Computed properties of CrRu5 (P4/mmm)

This crystal was built from CrRh5 (P4/mmm) by replacing Rh by Ru.

r2SCAN: meta-GGA DFT (VASP), gave the structure
PBEsol: plane-wave DFT (VASP), relaxed for itself

Computing times, on virtual CPUs of a shared Intel Xeon server
Method | k-points | One run
r2SCAN (VASP) | 13×13×3 | not given
r2SCAN (GPAW) | 13×13×3 | 1.7 min on 8 CPUs
PBEsol (VASP) | 13×13×3 | not given
TASK (VASP) | 13×13×3 | not given
LAK (VASP) | 13×13×3 | not given
One run is the wall time to compute the 6-atom cell from scratch, at fixed geometry with those k-points, plus any analysis of its bands, orbitals and charges, which differs between methods.

The properties listed below are for a state with no moment on Cr. The density of states is a broadened average over interpolated bands, and can be 20% or more from the value at the Fermi level itself. The k-mesh alone can make changes of about 3% in the density of states, so its trend here is hardly resolved.

The crystal is tetragonal (P4/mmm). Its primitive cell in extended XYZ format, in Å:
6
Lattice="2.6682 0 0 0 0 -2.6682 0 11.1924 0" pbc="T T T"
Cr 0 0 0
Ru 1.334 5.596 -1.334
Ru 0 3.693 0
Ru 0 7.499 0
Ru 1.334 1.774 -1.334
Ru 1.334 9.418 -1.334

In r2SCAN it is unstable against its elements.

Property | r2SCAN | PBEsol
Formation energy (eV/atom) | 0.185 | 0.128
Volume per atom (Å³) | 13.28 | 13.07
Density of states within 0.4 eV of E_F (states/eV per atom) | 1.14 | 1.16

It has no band gap in r2SCAN, and the states at the Fermi level are mainly Ru d. The machine-learned potential SevenNet-0 has no result, as it relaxes the crystal to another structure.